GeHgSe2 (R3m)

This crystal was built from SnHgSe2 (R3m; itself made from InSe by substitution) by replacing Sn by Ge.

How was it computed?
Our DFT code relaxed the cell in r2SCAN+rVV10, with our DFT code's soft PAW datasets, plane waves to 500 eV, Gaussian smearing of 0.1 eV. That geometry also served for TASK (VASP) and LDA (GPAW). A copy was also relaxed with rVV10 (our DFT code).

Computing times, on virtual CPUs of a shared AMD EPYC server
Method | k-points | One run
r2SCAN+rVV10 (our DFT code) | 11×11×11 | 1.9 min on 1 CPU
rVV10 (our DFT code) | 11×11×11 | 75 s on 1 CPU
LDA (GPAW) | 11×11×11 | not given
TPSS (VASP) | 11×11×11 | not given
TASK (VASP) | 11×11×11 | not given
One run is the wall time to compute the 4-atom cell from scratch, at fixed geometry with those k-points, plus any analysis of its bands, orbitals and charges, which differs between methods.

Spin-orbit coupling is left out of the properties listed below, though the crystal holds Hg. The Fermi velocity is from interpolated bands, which at times puts it 10 to 20% too low. TASK is a meta-GGA for band gaps, whose exchange depends strongly on the kinetic energy density, with LDA correlation. The density of states is a broadened average over interpolated bands, and can be 20% or more from the value at the Fermi level itself.

Where are the atoms?
The crystal is trigonal (R3m). Its primitive cell in POSCAR format:
GeHgSe2
1.0
-3.9815 0 0
1.9907 -3.4481 0
1.9907 1.1494 7.6898
Se Ge Hg
2 1 1
Direct
0.7717 0.3859 0.1576
0.3373 0.1687 0.506
0.7761 0.888 0.6641
0.9995 0.9997 0.9992

What is known of its stability?
At 0 K, r2SCAN+rVV10 finds no imaginary vibration at the zone centre.

What does the calculation predict?
Property | Method and value
Band gap (eV) | r2SCAN+rVV10 gives 0.00, TASK gives 0.20, LDA gives 0.00
Formation energy (eV/atom) | r2SCAN+rVV10 gives −0.048, rVV10 gives −0.031
Volume per atom (Å³) | r2SCAN+rVV10 gives 26.39, rVV10 gives 28.54
Density of states at E_F (states/eV per atom) | r2SCAN+rVV10 gives 0.18, LDA gives 0.25
Highest phonon at Γ (cm⁻¹) | r2SCAN+rVV10 gives 240, rVV10 gives 213
Mean Fermi velocity (10⁵ m/s) | r2SCAN+rVV10 gives 2.6, LDA gives 2.8

It has no band gap in r2SCAN+rVV10, and the states at the Fermi level are mainly Se p and Ge p.